Relaxed structures: V5Rh4Pd

The amount of Ti in V5Rh4Pd was varied, by putting it in place of one V atom (site 1 of 3) in cells of 20 and 10 atoms. In each cell the atoms and the lattice relaxed.

V5Rh4Pd (P4/mmm), relaxed in PBEsol:
{"group": "P4/mmm", "cell": {"a": 2.687, "c": 18.398}, "sites": [["Pd", "1d", 0.5, 0.5, 0.5], ["Rh", "2h", 0.5, 0.5, 0.0986], ["Rh", "2h", 0.5, 0.5, 0.2972], ["V", "1a", 0, 0, 0], ["V", "2g", 0, 0, 0.1979], ["V", "2g", 0, 0, 0.395]]}

V5Rh4Pd (P4/mmm), relaxed in HSE06:
{"group": "P4/mmm", "cell": {"a": 2.686, "c": 18.439}, "sites": [["Pd", "1d", 0.5, 0.5, 0.5], ["Rh", "2h", 0.5, 0.5, 0.0985], ["Rh", "2h", 0.5, 0.5, 0.2966], ["V", "1a", 0, 0, 0], ["V", "2g", 0, 0, 0.1974], ["V", "2g", 0, 0, 0.3942]]}

V5Rh4Pd (P4/mmm), relaxed in HISS:
{"group": "P4/mmm", "cell": {"a": 2.678, "c": 18.404}, "sites": [["Pd", "1d", 0.5, 0.5, 0.5], ["Rh", "2h", 0.5, 0.5, 0.0993], ["Rh", "2h", 0.5, 0.5, 0.2955], ["V", "1a", 0, 0, 0], ["V", "2g", 0, 0, 0.1974], ["V", "2g", 0, 0, 0.3937]]}

Ti substituting for V (site 1 of 3) in V5Rh4Pd (P4/mmm), 10% Ti, relaxed in r2SCAN:
{"group": "I4/mmm", "cell": {"a": 3.846, "c": 36.85}, "sites": [["Pd", "4d", 0, 0.5, 0.25], ["Rh", "8g", 0, 0.5, 0.0505], ["Rh", "8g", 0, 0.5, 0.1485], ["Ti", "2a", 0, 0, 0], ["V", "2b", 0, 0, 0.5], ["V", "4e", 0, 0, 0.0989], ["V", "4e", 0, 0, 0.1974], ["V", "4e", 0, 0, 0.3025], ["V", "4e", 0, 0, 0.4002]]}

Ti substituting for V (site 1 of 3) in V5Rh4Pd (P4/mmm), 10% Ti, relaxed in PBEsol:
{"group": "I4/mmm", "cell": {"a": 3.821, "c": 36.707}, "sites": [["Pd", "4d", 0, 0.5, 0.25], ["Rh", "8g", 0, 0.5, 0.0506], ["Rh", "8g", 0, 0.5, 0.1487], ["Ti", "2a", 0, 0, 0], ["V", "2b", 0, 0, 0.5], ["V", "4e", 0, 0, 0.099], ["V", "4e", 0, 0, 0.1976], ["V", "4e", 0, 0, 0.3023], ["V", "4e", 0, 0, 0.4002]]}

Ti substituting for V (site 1 of 3) in V5Rh4Pd (P4/mmm), 10% Ti, relaxed in HSE06:
{"group": "I4/mmm", "cell": {"a": 3.823, "c": 36.79}, "sites": [["Pd", "4d", 0, 0.5, 0.25], ["Rh", "8g", 0, 0.5, 0.0508], ["Rh", "8g", 0, 0.5, 0.1483], ["Ti", "2a", 0, 0, 0], ["V", "2b", 0, 0, 0.5], ["V", "4e", 0, 0, 0.0989], ["V", "4e", 0, 0, 0.1971], ["V", "4e", 0, 0, 0.3026], ["V", "4e", 0, 0, 0.4001]]}

Ti substituting for V (site 1 of 3) in V5Rh4Pd (P4/mmm), 20% Ti, relaxed in r2SCAN:
10
Lattice="2.7401 0 0 0 2.7401 0 0 0 18.3288" pbc="T T T"
Ti 0 0 0
Rh 1.37 1.37 1.886
V 0 0 3.648
Rh 1.37 1.37 5.446
V 0 0 7.24
Pd 1.37 1.37 9.164
V 0 0 11.089
Rh 1.37 1.37 12.883
V 0 0 14.681
Rh 1.37 1.37 16.443

Ti substituting for V (site 1 of 3) in V5Rh4Pd (P4/mmm), 20% Ti, relaxed in PBEsol:
10
Lattice="2.7197 0 0 0 2.7197 0 0 0 18.2825" pbc="T T T"
Ti 0 0 0
Rh 1.36 1.36 1.893
V 0 0 3.644
Rh 1.36 1.36 5.444
V 0 0 7.229
Pd 1.36 1.36 9.141
V 0 0 11.053
Rh 1.36 1.36 12.838
V 0 0 14.639
Rh 1.36 1.36 16.39

Ti substituting for V (site 1 of 3) in V5Rh4Pd (P4/mmm), 20% Ti, relaxed in HSE06:
10
Lattice="2.7293 0 0 0 2.7293 0 0 0 18.237" pbc="T T T"
Ti 0 0 0
Rh 1.365 1.365 1.832
V 0 0 3.618
Rh 1.365 1.365 5.408
V 0 0 7.19
Pd 1.365 1.365 9.118
V 0 0 11.047
Rh 1.365 1.365 12.829
V 0 0 14.619
Rh 1.365 1.365 16.405

Ti substituting for V (site 1 of 3) in V5Rh4Pd (P4/mmm), 20% Ti, relaxed in HISS:
10
Lattice="2.725 0 0 0 2.725 0 0 0 18.1764" pbc="T T T"
Ti 0 0 0
Rh 1.363 1.363 1.81
V 0 0 3.6
Rh 1.363 1.363 5.367
V 0 0 7.154
Pd 1.363 1.363 9.088
V 0 0 11.022
Rh 1.363 1.363 12.81
V 0 0 14.576
Rh 1.363 1.363 16.367
